Orthorhombic Fe4PbMn3O12 from first principles

The starting structure is that of Mn7PbO12 (Im-3), with the Mn on one of its sites replaced by Fe.

Method
VASP relaxed the atoms and the lattice in PBE+U, with PBE PAW potentials (O, Mn_pv, Fe_pv, Pb_d), a 520 eV cutoff, Gaussian smearing of 0.05 eV, U = 3.9 eV on Mn d, U = 5.3 eV on Fe d and 4×4×4 k-points along the computed cell's own vectors. r2SCAN was run once at that geometry, with no U, from the same starting spins. The spins are collinear and spin–orbit coupling is left out, so no moment has an orbital part. An atom's moment is the part within a sphere round it, so the atoms' moments needn't add up to the cell's. In a test, such moments on V to Ni lay typically 0.2 to 0.4 μB from measured ordered moments. In a test, a search of spin orders like the one below ended with antiparallel spins for three in four known antiferromagnets, and with parallel ones for seven in eight ferromagnets.

Computing times, on virtual CPUs of a shared server
Method | k-points | Work | Runs | Total CPU time
PBE+U (VASP) | 4×4×4 | 1 cell of 20 atoms, relaxed | 8 | 2 h
r2SCAN (VASP) | 4×4×4 | 1 cell of 20 atoms, fixed geometry | 1 | 40 min
A total includes any relaxation, mostly from another method's geometry, and further runs for band edges, spin states, other properties or references, whose cells and meshes can differ.

The relaxed crystal lies within 0.1 Å of the higher symmetry Im-3. In a test of crystals so near a higher symmetry, about one in twenty had stopped over 1 meV per atom short of its minimum. In a metal, r2SCAN tends to overstate moments. The PBE+U formation energy is against the pure elements, each relaxed by the same method but with no U on Mn or Fe. It includes the fitted corrections of Wang et al. (2021) that the Materials Project uses: −0.687 eV for each O, −1.668 eV for each Mn and −2.256 eV for each Fe. In a test on known compounds, such values lay typically 0.05 eV per atom from measured enthalpies, and over 0.18 in one case of ten. It doesn't show whether the crystal is stable against other compounds.

Structure
The crystal is orthorhombic (Immm). Its 20-atom cell in JSON:
{"lattice_angstrom": [[-3.7799, 3.7786, 3.792], [3.7799, -3.7786, 3.792], [3.7799, 3.7786, -3.792]], "species": ["O", "O", "O", "O", "O", "O", "O", "O", "O", "O", "O", "O", "Mn", "Mn", "Mn", "Fe", "Fe", "Fe", "Fe", "Pb"], "fractional": [[0.1762, 0.862, 0.6858], [0.8238, 0.138, 0.3142], [0.8238, 0.5096, 0.6858], [0.1762, 0.4904, 0.3142], [0.8635, 0.686, 0.1775], [0.1365, 0.314, 0.8225], [0.5086, 0.686, 0.8225], [0.4914, 0.314, 0.1775], [0.6861, 0.177, 0.8631], [0.3139, 0.823, 0.1369], [0.6861, 0.823, 0.5092], [0.3139, 0.177, 0.4908], [0.5, 0.0, 0.5], [0.0, 0.5, 0.5], [0.5, 0.5, 0.0], [0.0, 0.0, 0.5], [0.5, 0.0, 0.0], [0.0, 0.5, 0.0], [0.5, 0.5, 0.5], [0.0, 0.0, 0.0]]}

Spin moments in μB, in the same order of atoms:
PBE+U: 0.04 0.04 −0.18 −0.18 0.03 0.03 0.03 0.03 −0.08 −0.08 −0.08 −0.08 3.88 3.86 −3.89 4.22 4.22 −4.25 −4.25 −0.08
r2SCAN: 0.08 0.08 −0.14 −0.14 0.05 0.05 0.05 0.05 −0.04 −0.04 −0.04 −0.04 3.75 3.72 −3.76 3.87 3.87 −3.97 −3.97 0.01

Results
Net spin moment of the 20-atom cell: PBE+U gives 3.28 μB, r2SCAN gives 3.60 μB
Formation energy: PBE+U gives −1.725 eV/atom
Volume: PBE+U gives 10.83 Å³ per atom

In PBE+U the state given has antiparallel spins that don't cancel, and no gap or one of under 0.1 eV. Its spins started with sizes of 5 μB on Mn and 5 μB on Fe. The crystal was first relaxed from a start with parallel spins, and two other patterns of signs were then tried at that geometry. The lower lay 31 meV per atom of Fe or Mn below the first state, so it was relaxed in its turn and is the one given. The first had parallel spins, with a net moment of 31.00 μB for this cell. An order that wasn't tried may lie lower. The relaxation kept the symmetry of the atoms and their starting spins. Any distortions of under 0.02 Å were then averaged out. The crystal started in the space group Im-3 and ended in Immm. That change may belong to this one state at 0 K, and need not be seen in a sample.